Ta2WMoS8 (P-6m2)

The starting structure is that of MoS2 (P6_3/mmc), with 1/2 of the Mo replaced by Ta and 1/4 of the Mo replaced by W in one ordered arrangement.

We optimised the atoms and lattice with plane-wave r2SCAN+D3(BJ) in VASP, keeping the symmetry. We then ran the hybrid HSEsol (VASP) and the hybrid HSE06+D3(BJ) (VASP) on the result. For comparison we relaxed it with rev-vdW-DF2 (VASP).

Computing times, on virtual CPUs of a shared Intel Xeon server
Method | k-points | One run
r2SCAN+D3(BJ) (VASP) | 11×11×1 | not given
r2SCAN+D3(BJ) (GPAW) | 11×11×1 | 2 min on 8 CPUs
rev-vdW-DF2 (VASP) | 11×11×1 | not given
r2SCAN (VASP) | 11×11×1 | not given
OFR2 (VASP) | 11×11×1 | not given
HSEsol (VASP) | 10×10×1 | not given
HSE06+D3(BJ) (VASP) | 10×10×1 | not given
PBEsol+DMFT (w2dynamics) | 12×12×2 | not given
One run is the wall time to compute the 12-atom cell from scratch, at fixed geometry with those k-points, plus any analysis of its bands, orbitals and charges, which differs between methods. HSEsol (VASP) takes its exact exchange from every second k-point along each axis. HSE06+D3(BJ) (VASP) takes its exact exchange from every second k-point along each axis. DMFT's k-points and times are for primitive cells, which can have fewer atoms, and one run covers its bands and all the iterations of its loop.

The formation energy's elemental references include the S8 molecule. HSEsol tends to make a metal's bands too wide and its moments too large, so a GGA is often nearer to measurement. HSE06+D3(BJ) tends to make a metal's bands too wide and its moments too large, so a GGA is often nearer to measurement. HSEsol is HSE06's screened hybrid on PBEsol in place of PBE. The density of states is a broadened average over interpolated bands, and can be 20% or more from the value at the Fermi level itself.

The crystal is hexagonal (P-6m2). Its primitive cell in extended XYZ format, in Å:
12
Lattice="3.2474 0 0 -1.6237 2.8123 0 0 0 24.5481" pbc="T T T"
S 1.624 0.937 4.571
S 0 1.875 1.533
S 1.624 0.937 7.719
S 0 1.875 23.015
S 1.624 0.937 16.829
S 0 1.875 13.801
S 1.624 0.937 19.978
S 0 1.875 10.747
Mo 1.624 0.937 12.274
Ta 0 1.875 6.146
Ta 0 1.875 18.402
W 1.624 0.937 0

Property | Method and value
Formation energy (eV/atom) | r2SCAN+D3(BJ) gives −1.122, rev-vdW-DF2 gives −1.085
Bulk modulus (GPa) | rev-vdW-DF2 gives 57
Density of states within 0.4 eV of E_F (states/eV per atom) | r2SCAN+D3(BJ) gives 0.33, rev-vdW-DF2 gives 0.34, HSEsol gives 0.26, HSE06+D3(BJ) gives 0.26
Shear modulus (GPa) | rev-vdW-DF2 gives 34

At 0 K, rev-vdW-DF2 finds no imaginary vibration at the zone centre.